Relaxed structures: TaWN2

Films of TaWN2 with (11-20) faces were cut to different thicknesses. Each has the bulk's composition, and bare surfaces. The in-plane lattice was held at the bulk's, and all atoms relaxed.

TaWN2 (P3m1), relaxed in PBEsol (GPAW):
{"group": "P3m1", "cell": {"a": 3.029, "c": 6.154}, "sites": [["N", "1b", "1/3", "2/3", 0.0266], ["N", "1c", "2/3", "1/3", 0.5296], ["Ta", "1b", "1/3", "2/3", 0.3486], ["W", "1c", "2/3", "1/3", 0.8451]]}

The (11-20) surface of TaWN2 (P3m1), 4.5 Å film, relaxed in PBEsol (GPAW):
12
Lattice="6.1543 0 0 0 5.2469 0 0 0 16.0306" pbc="T T F"
N 6.082 0.944 6.384
N 2.802 4.456 6.356
Ta 4.113 0.704 6.641
W 0.924 4.515 6.801
W 0.941 1.599 8.015
N 2.992 1.729 8.015
N 5.891 3.247 8.015
Ta 3.876 3.669 8.015
W 0.924 4.515 9.23
Ta 4.113 0.704 9.389
N 6.082 0.944 9.647
N 2.802 4.456 9.675

The (11-20) surface of TaWN2 (P3m1), 7.6 Å film, relaxed in PBEsol (GPAW):
20
Lattice="6.1543 0 0 0 5.2469 0 0 0 19.0611" pbc="T T F"
N 2.802 4.442 6.206
N 6.016 0.886 6.497
Ta 4.042 0.735 6.584
W 0.988 4.583 6.847
Ta 3.933 3.587 7.787
N 2.963 1.77 7.941
N 5.958 3.447 8.04
W 0.958 1.704 8.1
Ta 3.91 0.795 9.531
N 5.917 0.851 9.531
N 3.088 4.159 9.531
W 1.001 4.355 9.531
W 0.958 1.704 10.961
N 5.958 3.447 11.021
N 2.963 1.77 11.12
Ta 3.933 3.587 11.274
W 0.988 4.583 12.214
Ta 4.042 0.735 12.477
N 6.016 0.886 12.564
N 2.802 4.442 12.855

The (11-20) surface of TaWN2 (P3m1), 9.1 Å film, relaxed in PBEsol (GPAW):
24
Lattice="6.1543 0 0 0 5.2469 0 0 0 20.5764" pbc="T T F"
N 0.013 0.874 6.265
N 2.763 4.55 6.348
Ta 4.221 0.762 6.561
W 0.915 4.568 6.859
Ta 3.899 3.497 7.737
N 2.781 1.725 7.779
W 0.759 1.705 8.135
N 5.932 3.534 8.175
Ta 3.913 0.874 9.328
N 3.172 4.253 9.481
W 1.086 4.336 9.593
N 5.933 0.803 9.666
N 5.933 3.427 10.911
W 1.086 1.712 10.983
N 3.172 1.63 11.096
Ta 3.913 3.498 11.249
N 5.932 0.91 12.401
W 0.759 4.329 12.441
Ta 3.899 0.874 12.84
N 2.781 4.348 12.798
W 0.915 1.944 13.718
Ta 4.221 3.385 14.015
N 2.763 1.927 14.228
N 0.013 3.498 14.311
